Relaxed structures: TlAsP2S6

In TlAsP2S6, every S atom was replaced by O, Se or Te. Each began in the structure of TlAsP2S6, and the atoms and the lattice relaxed within its symmetry.

TlAsP2S6 (P21), relaxed in PBEsol (VASP):
{"group": "P2_1", "cell": {"a": 6.422, "b": 7.787, "c": 9.374, "beta": 91.27}, "sites": [["As", "2a", 0.345, 0.6852, 0.4826], ["P", "2a", 0.1891, 0.302, 0.3324], ["P", "2a", 0.303, 0.5127, 0.1927], ["S", "2a", 0.0845, 0.7219, 0.7471], ["S", "2a", 0.0967, 0.7008, 0.2307], ["S", "2a", 0.1736, 0.4257, 0.5299], ["S", "2a", 0.3377, 0.4227, 0.9985], ["S", "2a", 0.4004, 0.1021, 0.3351], ["S", "2a", 0.4301, 0.0728, 0.6887], ["Tl", "2a", 0.1752, 0.0121, 0.0127]]}

TlAsP2Se6 (P21), held on the lattice of TlAsP2S6, relaxed in PBEsol (VASP):
{"group": "P2_1", "cell": {"a": 6.423, "b": 7.79, "c": 9.372, "beta": 91.25}, "sites": [["As", "2a", 0.3341, 0.7065, 0.4829], ["P", "2a", 0.181, 0.3011, 0.3247], ["P", "2a", 0.3044, 0.5074, 0.1861], ["Se", "2a", 0.0803, 0.7133, 0.2268], ["Se", "2a", 0.1122, 0.7091, 0.7682], ["Se", "2a", 0.1419, 0.4383, 0.5368], ["Se", "2a", 0.3432, 0.4032, 0.9775], ["Se", "2a", 0.4113, 0.0896, 0.3257], ["Se", "2a", 0.4115, 0.081, 0.6871], ["Tl", "2a", 0.1827, 0.0085, 0.0097]]}
